Relaxed structures: Ba2CuCrF8

Biaxial strain was applied to Ba2CuCrF8 in the (100) plane. Positive strain is tensile. Indices refer to the conventional cell of the ordered crystal (Fmmm). On the tetragonal axes of the simpler crystal in which Cr and Cu aren't told apart, (100) is of the type {110}. The atoms and the rest of the lattice relaxed, so that the only stress is the imposed one.

Ba2CuCrF8 (Fmmm), -1.5% biaxial strain in the (100) plane, spin-polarized, relaxed in PBE (VASP):
{"group": "Fmmm", "cell": {"a": 8.506, "b": 8.782, "c": 11.02}, "sites": [["Ba", "8f", 0.25, 0.25, 0.25], ["Cr", "4a", 0, 0, 0], ["Cu", "4b", 0, 0, 0.5], ["F", "16m", 0, 0.1591, 0.1217], ["F", "16n", 0.1652, 0, 0.3772]]}

Ba2CuCrF8 (Fmmm), -0.75% biaxial strain in the (100) plane, spin-polarized, relaxed in PBE (VASP):
{"group": "Fmmm", "cell": {"a": 8.57, "b": 8.716, "c": 11.104}, "sites": [["Ba", "8f", 0.25, 0.25, 0.25], ["Cr", "4a", 0, 0, 0], ["Cu", "4b", 0, 0, 0.5], ["F", "16m", 0, 0.1595, 0.1215], ["F", "16n", 0.1641, 0, 0.3776]]}

Ba2CuCrF8 (Fmmm), +0.75% biaxial strain in the (100) plane, spin-polarized, relaxed in PBE (VASP):
{"group": "Fmmm", "cell": {"a": 8.594, "b": 8.7, "c": 11.272}, "sites": [["Ba", "8f", 0.25, 0.25, 0.25], ["Cr", "4a", 0, 0, 0], ["Cu", "4b", 0, 0, 0.5], ["F", "16m", 0, 0.1621, 0.3783], ["F", "16n", 0.16, 0, 0.1211]]}

Ba2CuCrF8 (Fmmm), +1.5% biaxial strain in the (100) plane, spin-polarized, relaxed in PBE (VASP):
{"group": "Fmmm", "cell": {"a": 8.536, "b": 8.765, "c": 11.355}, "sites": [["Ba", "8f", 0.25, 0.25, 0.25], ["Cr", "4a", 0, 0, 0], ["Cu", "4b", 0, 0, 0.5], ["F", "16m", 0, 0.1611, 0.3786], ["F", "16n", 0.1603, 0, 0.1208]]}

Ba2CuCrF8 (Fmmm), +1.5% biaxial strain in the (100) plane, other dimensions held, spin-polarized, relaxed in PBE (VASP):
{"group": "Fmmm", "cell": {"a": 8.653, "b": 8.765, "c": 11.355}, "sites": [["Ba", "8f", 0.25, 0.25, 0.25], ["Cr", "4a", 0, 0, 0], ["Cu", "4b", 0, 0, 0.5], ["F", "16m", 0, 0.1609, 0.3782], ["F", "16n", 0.1588, 0, 0.1208]]}
